Tetragonal BaLaBi from first principles

This crystal was derived from KLaBi (I4/mmm; itself made from Sr2Bi by substitution) by replacing K by Ba.

We optimised the atoms and lattice with plane-wave PBE in Quantum ESPRESSO, keeping the symmetry. We then ran LAK (VASP) on the result. For comparison we relaxed it with the machine-learned potential MACE-MPA-0 and PBE+D4 (VASP).

Computing times, on virtual CPUs of a shared server
Method | k-points | One run
PBE (Quantum ESPRESSO) | 7×7×7 | 2.1 min on 8 CPUs
PBE+D4 (VASP) | 7×7×7 | not given
LAK (VASP) | 7×7×7 | not given
MACE-MPA-0 | n/a | under 1 s on 1 CPU
One run is the wall time to compute the 6-atom cell from scratch, at fixed geometry with those k-points, plus any analysis of its bands, orbitals and charges, which differs between methods.

The density of states is a broadened average over interpolated bands, and can be 20% or more from the value at the Fermi level itself.

The crystal is tetragonal (I4/mmm). Its primitive cell in POSCAR format:
BaLaBi
1.0
0 0 -5.061
0 -5.061 0
-9.4636 2.5305 -2.5305
Ba La Bi
2 2 2
Direct
0.3235 0.6765 0.353
0.6765 0.3235 0.647
0 0.5 0
0.5 0 0
0.1273 0.8727 0.7454
0.8727 0.1273 0.2546

At 0 K, MACE-MPA-0 finds a vibration that is very soft or unstable.

Property | PBE | MACE-MPA-0 | LAK | PBE+D4
Formation energy (eV/atom) | −0.778 | −0.781 | n/a | −0.730
Volume per atom (Å³) | 40.40 | 39.92 | n/a | 39.15
Bulk modulus (GPa) | n/a | 26 | n/a | n/a
Density of states at E_F (states/eV per atom) | 1.26 | n/a | 1.15 | 1.25

It has no band gap in PBE, and the states at the Fermi level are mainly La d and Ba d.